TiSn2TaSe5S3 (Pm)

This crystal was derived from TiSn2TaS8 (P2/m; itself made from SnS2 by substitution) by replacing 62.5% of the S by Se in an ordered pattern.

Structure relaxed by r2SCAN+D3(BJ) in the program VASP. Also run on that structure: SOGGA (VASP). Relaxed separately: rev-vdW-DF2 (VASP).

Computing times, on virtual CPUs of a shared Intel Xeon server
Method | k-points | One run
r2SCAN+D3(BJ) (VASP) | 5×8×2 | not given
r2SCAN+D3(BJ) (GPAW) | 5×8×2 | 3.7 min on 8 CPUs
rev-vdW-DF2 (VASP) | 5×8×2 | not given
SOGGA (VASP) | 5×8×2 | not given
r2SCAN+rVV10 (VASP) | 5×8×2 | not given
One run is the wall time to compute the 12-atom cell from scratch, at fixed geometry with those k-points, plus any analysis of its bands, orbitals and charges, which differs between methods.

The formation energy's elemental references include the S8 molecule. SOGGA is a GGA for solids, which keeps the gradient expansion to second order. The density of states is a broadened average over interpolated bands, and can be 20% or more from the value at the Fermi level itself.

The crystal is monoclinic (Pm). Its primitive cell in JSON:
{"lattice_angstrom": [[6.0069, 0.0, 0.023], [0.0, 3.6126, 0.0], [0.0579, 0.0, 13.1355]], "species": ["Se", "Se", "Se", "Se", "Se", "S", "S", "S", "Ti", "Sn", "Sn", "Ta"], "fractional": [[0.7672, 0.0, 0.5718], [0.2644, 0.5, 0.6615], [0.7581, 0.5, 0.3442], [0.258, 0.5, 0.1576], [0.721, 0.5, 0.849], [0.2497, 0.0, 0.4177], [0.7593, 0.0, 0.077], [0.215, 0.0, 0.9265], [0.99, 0.5, 0.9987], [0.9828, 0.0, 0.7584], [0.9855, 0.0, 0.237], [0.049, 0.5, 0.5006]]}

Property | Method and value
Formation energy (eV/atom) | r2SCAN+D3(BJ) gives −0.812, rev-vdW-DF2 gives −0.714
Volume per atom (Å³) | r2SCAN+D3(BJ) gives 23.75, rev-vdW-DF2 gives 23.75
Density of states within 0.4 eV of E_F (states/eV per atom) | r2SCAN+D3(BJ) gives 0.21, rev-vdW-DF2 gives 0.28, SOGGA gives 0.28

It has no band gap in r2SCAN+D3(BJ).

Its r2SCAN+D3(BJ) energy of mixing from TiSn2TaS8 and TiSn2TaSe8 in the P2/m structure is −3 meV/atom.